Crystal record: Ru6Al5Si (Cmmm)

This crystal was built from Co6Al5Si (Cmmm) by replacing Co by Ru.

Our DFT code relaxed the cell in PBEsol, with our DFT code's soft PAW datasets, plane waves to 420 eV, Gaussian smearing of 0.1 eV. A copy was also relaxed with the hybrid HSE06 (our DFT code), the machine-learned potential SevenNet-l3i5 and r2SCAN (our DFT code).

Computing times, on virtual CPUs of a shared Intel Xeon server
Method | k-points | One run
PBEsol (our DFT code) | 9×9×6 | 1.7 min on 1 CPU
TM (VASP) | 9×9×6 | not given
r2SCAN (our DFT code) | 9×9×6 | 72 s on 1 CPU
HSE06 (our DFT code) | 9×9×6 | 98 s on 12 CPUs
HSEsol (our DFT code) | 9×9×6 | 89 s on 12 CPUs
SevenNet-l3i5 | n/a | 1 s on 1 CPU
One run is the wall time to compute the 12-atom cell from scratch, at fixed geometry with those k-points, plus any analysis of its bands, orbitals and charges, which differs between methods.

HSE06 tends to make a metal's bands too wide and its moments too large, so a GGA is often nearer to measurement. The density of states is a broadened average over interpolated bands, and can be 20% or more from the value at the Fermi level itself.

data_Ru6Al5Si
_symmetry_space_group_name_H-M 'Cmmm'
_symmetry_Int_Tables_number 65
_cell_length_a 4.188
_cell_length_b 12.566
_cell_length_c 5.923
_cell_angle_alpha 90
_cell_angle_beta 90
_cell_angle_gamma 90
loop_
_atom_site_label
_atom_site_fract_x
_atom_site_fract_y
_atom_site_fract_z
Al1 0 0.5 0
Al2 0 0.1668 0
Al3 0 0.1708 0.5
Si1 0 0.5 0.5
Ru1 0 0 0.2596
Ru2 0 0.3371 0.2525

Property | PBEsol | HSE06 | SevenNet-l3i5 | r2SCAN
Formation energy (eV/atom) | −0.682 | −0.867 | −0.724 | −0.747
Volume per atom (Å³) | 12.99 | 12.92 | 13.39 | 13.06
Bulk modulus (GPa) | 230 | n/a | 217 | 232
Density of states within 0.4 eV of E_F (states/eV per atom) | 0.66 | 0.53 | n/a | 0.64
Shear modulus (GPa) | 120 | n/a | 71 | 123
Debye temperature from elasticity (K) | 539 | n/a | 422 | 546
Highest phonon at Γ (cm⁻¹) | 362 | n/a | 359 | 361

It has no band gap in PBEsol, and the states at the Fermi level are mainly Ru d. It has none in HSE06 or HSEsol either.

At 0 K, PBEsol finds no imaginary vibration at the zone centre.